Computed properties of La2Ru4GeSb3 (P-4m2)

This crystal was derived from La2Ni4GeSb3 (P-4m2) by replacing Ni by Ru.

Method
Structure relaxed by r2SCAN in our DFT code. Also run on that structure: the hybrid HSE06 (our DFT code). Relaxed separately: PBEsol (our DFT code) and the machine-learned potential SevenNet-0.

Computing times, on virtual CPUs of a shared AMD EPYC server
Method | k-points | One run
r2SCAN (our DFT code) | 7×7×3 | 60 s on 1 CPU
r2SCAN (VASP) | 7×7×3 | not given
PBEsol (our DFT code) | 7×7×3 | 39 s on 1 CPU
revTPSS (VASP) | 7×7×3 | not given
mBEEF (VASP) | 7×7×3 | not given
HSE06 (our DFT code) | 7×7×3 | 80 s on 6 CPUs
HSE06 (VASP) | 8×8×4 | not given
SevenNet-0 | n/a | under 1 s on 1 CPU
One run is the wall time to compute the 10-atom cell from scratch, at fixed geometry with those k-points, plus any analysis of its bands, orbitals and charges, which differs between methods. HSE06 (VASP) takes its exact exchange from every second k-point along each axis.

HSE06 tends to make a metal's bands too wide and its moments too large, so a GGA is often nearer to measurement. The density of states is a broadened average over interpolated bands, and can be 20% or more from the value at the Fermi level itself.

Structure
data_La2Ru4GeSb3
_symmetry_space_group_name_H-M 'P-4m2'
_symmetry_Int_Tables_number 115
_cell_length_a 4.511
_cell_length_b 4.511
_cell_length_c 10.298
_cell_angle_alpha 90
_cell_angle_beta 90
_cell_angle_gamma 90
loop_
_atom_site_label
_atom_site_fract_x
_atom_site_fract_y
_atom_site_fract_z
Ru1 0 0 0
Ru2 0.5 0.5 0
Ru3 0.5 0 0.3805
Ge1 0.5 0.5 0.5
Sb1 0 0 0.5
Sb2 0.5 0 0.1294
La1 0 0.5 0.2546

Properties
Property | r2SCAN | HSE06 | PBEsol | SevenNet-0
Formation energy (eV/atom) | −0.591 | n/a | −0.515 | −0.595
Volume per atom (Å³) | 20.96 | n/a | 20.48 | 21.29
Bulk modulus (GPa) | n/a | n/a | 140 | 125
Density of states at E_F (states/eV per atom) | 0.71 | 0.55 | 0.76 | n/a
Shear modulus (GPa) | n/a | n/a | 35 | 26
Debye temperature from elasticity (K) | n/a | n/a | 242 | 210
Highest phonon at Γ (cm⁻¹) | n/a | n/a | 254 | 193

It has no band gap in r2SCAN. It has none in HSE06 either. With 10×10×4 k-points in place of 7×7×3, r2SCAN gives a density of states at E_F of 0.64 states/eV per atom.

Stability
At 0 K, PBEsol finds no imaginary vibration at the zone centre.